Relaxed structures: Mo2Se3Te

In Mo2Se3Te, one Te atom in 6 was replaced by Br or Sb. All runs used one cell of 36 atoms, in which the atoms and the lattice relaxed.

Br substituting for Te in Mo2Se3Te (P-3m1), 1 in 6, spin-polarized, relaxed in PBE+D3(BJ) (VASP):
{"group": "P31m", "cell": {"a": 5.751, "c": 25.951}, "sites": [["Br", "1a", 0, 0, 0.9354], ["Mo", "1a", 0, 0, 0.1372], ["Mo", "1a", 0, 0, 0.6236], ["Mo", "2b", "1/3", "2/3", 0.1369], ["Mo", "2b", "1/3", "2/3", 0.6236], ["Mo", "3c", 0, 0.3313, 0.8666], ["Mo", "3c", 0, 0.3333, 0.3799], ["Se", "1a", 0, 0, 0.3158], ["Se", "1a", 0, 0, 0.4438], ["Se", "1a", 0, 0, 0.8024], ["Se", "2b", "1/3", "2/3", 0.3158], ["Se", "2b", "1/3", "2/3", 0.4438], ["Se", "2b", "1/3", "2/3", 0.8034], ["Se", "3c", 0, 0.3333, 0.5596], ["Se", "3c", 0, 0.3334, 0.6876], ["Se", "3c", 0, 0.3339, 0.2005], ["Te", "2b", "1/3", "2/3", 0.941], ["Te", "3c", 0, 0.3321, 0.0636]]}

Sb substituting for Te in Mo2Se3Te (P-3m1), 1 in 6, spin-polarized, relaxed in PBE+D3(BJ) (VASP):
{"group": "P31m", "cell": {"a": 5.756, "c": 25.9}, "sites": [["Mo", "1a", 0, 0, 0.1379], ["Mo", "1a", 0, 0, 0.6236], ["Mo", "2b", "1/3", "2/3", 0.1384], ["Mo", "2b", "1/3", "2/3", 0.6236], ["Mo", "3c", 0, 0.3323, 0.8648], ["Mo", "3c", 0, 0.3333, 0.3795], ["Sb", "1a", 0, 0, 0.9427], ["Se", "1a", 0, 0, 0.3155], ["Se", "1a", 0, 0, 0.4436], ["Se", "1a", 0, 0, 0.8019], ["Se", "2b", "1/3", "2/3", 0.3155], ["Se", "2b", "1/3", "2/3", 0.4436], ["Se", "2b", "1/3", "2/3", 0.8016], ["Se", "3c", 0, 0.3328, 0.2015], ["Se", "3c", 0, 0.3333, 0.6877], ["Se", "3c", 0, 0.3333, 0.5595], ["Te", "2b", "1/3", "2/3", 0.939], ["Te", "3c", 0, 0.3339, 0.0645]]}
